Relaxed structures: NaAu2Cu2P4

In NaAu2Cu2P4, every Cu atom was replaced by Ni or Ag. Each began in the structure of NaAu2Cu2P4, and the atoms and the lattice relaxed within its symmetry.

NaAu2Ag2P4 (P-3m1), held on the lattice of NaAu2Cu2P4, relaxed in LDA (VASP):
{"group": "P-3m1", "cell": {"a": 3.994, "c": 11.926}, "sites": [["Ag", "2d", "1/3", "2/3", 0.1474], ["Au", "2d", "1/3", "2/3", 0.6687], ["Na", "1b", 0, 0, 0.5], ["P", "2c", 0, 0, 0.0841], ["P", "2d", "1/3", "2/3", 0.3509]]}
